SnMoSe4 (Cm)

The starting structure is that of MoSe2 (R3m), with 1/2 of the Mo replaced by Sn in one ordered arrangement.

Method
Our DFT code relaxed the cell in r2SCAN+rVV10, with our DFT code's soft PAW datasets, plane waves to 500 eV, Gaussian smearing of 0.1 eV. That geometry also served for the hybrid HSE06 (our DFT code). A copy was also relaxed with rVV10 (our DFT code).

Computing times, on virtual CPUs of a shared AMD EPYC server
Method | k-points | One run
r2SCAN+rVV10 (our DFT code) | 12×12×6 | 2 min on 2 CPUs
r2SCAN+rVV10 (VASP) | 12×12×6 | not given
rVV10 (our DFT code) | 12×12×6 | 2.7 min on 1 CPU
r2SCAN (our DFT code) | 12×12×6 | 3.7 min on 2 CPUs
mBEEF (VASP) | 12×12×6 | not given
HSE06 (our DFT code) | 11×11×6 | 1.8 min on 16 CPUs
PBEsol+DMFT (w2dynamics) | 10×10×6 | not given
One run is the wall time to compute the 6-atom cell from scratch, at fixed geometry with those k-points, plus any analysis of its bands, orbitals and charges, which differs between methods. DMFT's k-points and times are for primitive cells, which can have fewer atoms, and one run covers its bands and all the iterations of its loop.

HSE06 tends to make a metal's bands too wide and its moments too large, so a GGA is often nearer to measurement. The density of states is a broadened average over interpolated bands, and can be 20% or more from the value at the Fermi level itself.

Structure
The crystal is monoclinic, Cm (No. 8), with a = 12.306 Å, b = 3.514 Å, c = 6.564 Å, β = 100.1°. Its sites are Se 2a (0.6344, 0, 0.236), 2a (0.3707, 0, 0.155), 2a (0.1347, 0, 0.683), 2a (0.8619, 0, 0.580); Mo 2a (0.0073, 0, 0.343); Sn 2a (0.4919, 0, 0.837).

Properties
Formation energy (eV/atom): r2SCAN+rVV10 gives −0.306, rVV10 gives −0.227
Volume per atom (Å³): r2SCAN+rVV10 gives 23.29, rVV10 gives 24.49
Density of states at E_F (states/eV per atom): r2SCAN+rVV10 gives 0.41, HSE06 gives 0.33, rVV10 gives 0.50

It has no band gap in r2SCAN+rVV10, and the states at the Fermi level are mainly Se p and Mo d. It has none in HSE06 either. Dynamical mean-field theory (PBEsol+DMFT in w2dynamics; U = 3.2 eV and J = 0.53 eV on Mo d; a static U of 3 eV on Se p) describes the paramagnet at 600 K. Such results depend on U and J, and some true Mott insulators stay metals. The paramagnet is a Fermi liquid. It has a mass enhancement of 1.1 and no large unscreened d moment.